YPt2Al (R-3m)

YPt2Al was built from YPd2Al (R-3m) by replacing Pd by Pt.

How was it computed?
Our DFT code relaxed the cell in r2SCAN, with our DFT code's soft PAW datasets, plane waves to 500 eV, Gaussian smearing of 0.1 eV. A copy was also relaxed with PBEsol (our DFT code).

Computing times, on virtual CPUs of a shared AMD EPYC server
Method | k-points | One run
r2SCAN (our DFT code) | 11×11×11 | 62 s on 1 CPU
PBEsol (our DFT code) | 11×11×11 | 33 s on 1 CPU
MS-B86bl (VASP) | 11×11×11 | not given
SCAN (VASP) | 11×11×11 | not given
HSE06 (our DFT code) | 9×9×9 | 54 s on 6 CPUs
HSEsol (our DFT code) | 9×9×9 | 83 s on 6 CPUs
One run is the wall time to compute the 4-atom cell from scratch, at fixed geometry with those k-points, plus any analysis of its bands, orbitals and charges, which differs between methods.

The plasma energy is the unscreened one, from the bands' slopes on the Fermi surface, which was sampled on a fine grid of its own, and not on the k-mesh. It is not the plasmon's energy, which is shifted by transitions between bands. Among metals that have been measured, Drude fits to optical data mostly come within 10% of such values for simple and noble metals. They are up to about 40% lower for transition metals and their compounds, and lower still for strongly correlated ones. The mean over directions is a root mean square. Spin-orbit coupling can matter with Pt: in tests on metals with 5d elements, it lowered the plasma energy by 5% typically and 17% at most. The resistivity is only the part that phonons cause in a perfect, ordered crystal, by the Boltzmann equation with harmonic phonons and no thermal expansion. In tests, half of 74 compounds measured 1.1 to 2 times r2SCAN's value, or 1.2 to 2.1 times PBEsol's, in part from their defects. A quarter measured more, carbides often several times as much, and a few about a third less than was computed. Spin-orbit coupling is left out, and can matter with Pt: in tests with Ta, W, Re, Ir and Pt, leaving it out put the resistivity 4 to 36% low. The mean over directions is the inverse of the mean conductivity, and is near a polycrystal's value.

Where are the atoms?
The crystal is trigonal (R-3m). Its primitive cell in extended XYZ format, in Å:
4
Lattice="2.1642 1.2495 4.6995 -2.1642 1.2495 4.6995 0 -2.499 4.6995" pbc="T T T"
Al 0 0 7.049
Y 0 0 0
Pt 0 0 2.998
Pt 0 0 11.1

What is known of its stability?
At 0 K, r2SCAN finds no imaginary vibration in a supercell of 256 atoms.

What does the calculation predict?
Method | Formation energy (eV/atom) | Volume per atom (Å³) | Resistivity from phonons at 300 K (mean over directions), in μΩ cm | Drude plasma energy (mean over directions), in eV
r2SCAN | −1.206 | 19.06 | 13.8 | 6.04
PBEsol | −1.094 | 18.58 | 13.2 | 5.99

It has no band gap in r2SCAN. It has none in HSE06 or HSEsol either.